Relaxed structures: TaNb3AsP3

One point defect at a time was put into TaNb3AsP3: Nb vacancy (next to 4 As and 2 P); Nb vacancy (next to 6 P). The perfect cell has 32 atoms. Its lattice was held, and the atoms relaxed.

A neutral Nb vacancy (next to 4 As and 2 P) in TaNb3AsP3 (Pmm2), 32-atom cell, relaxed in PBEsol (VASP):
{"group": "Fmm2", "cell": {"a": 6.716, "b": 13.333, "c": 22.744}, "sites": [["As", "16e", 0.241, 0.1202, 0.7101], ["Nb", "4a", 0, 0, 0.2523], ["Nb", "8c", 0, 0.1241, 0.1228], ["Nb", "8c", 0, 0.1257, 0.6216], ["Nb", "8c", 0, 0.2453, 0.2528], ["Nb", "16e", 0.2491, 0.125, 0.4991], ["P", "4a", 0, 0, 0.4582], ["P", "4a", 0, 0, 0.959], ["P", "8b", 0.25, 0.25, 0.0825], ["P", "8c", 0, 0.1223, 0.3359], ["P", "8c", 0, 0.1258, 0.8319], ["P", "8c", 0, 0.2497, 0.9582], ["P", "8d", 0.2465, 0, 0.5823], ["Ta", "8b", 0.25, 0.25, 0.3756], ["Ta", "8d", 0.2457, 0, 0.876]]}

A neutral Nb vacancy (next to 6 P) in TaNb3AsP3 (Pmm2), 32-atom cell, relaxed in PBEsol (VASP):
{"group": "Fmm2", "cell": {"a": 6.716, "b": 13.333, "c": 22.744}, "sites": [["As", "4a", 0, 0, 0.0841], ["As", "4a", 0, 0, 0.5829], ["As", "8c", 0, 0.2494, 0.0833], ["Nb", "4a", 0, 0, 0.3729], ["Nb", "8b", 0.25, 0.25, 0.4964], ["Nb", "8c", 0, 0.247, 0.3732], ["Nb", "8d", 0.2464, 0, 0.9964], ["Nb", "16e", 0.2486, 0.125, 0.6288], ["P", "8b", 0.25, 0.25, 0.211], ["P", "8c", 0, 0.1227, 0.457], ["P", "8c", 0, 0.126, 0.9536], ["P", "8d", 0.2459, 0, 0.7114], ["P", "16e", 0.2474, 0.1229, 0.8346], ["Ta", "8c", 0, 0.1249, 0.2517], ["Ta", "8c", 0, 0.1264, 0.7519]]}
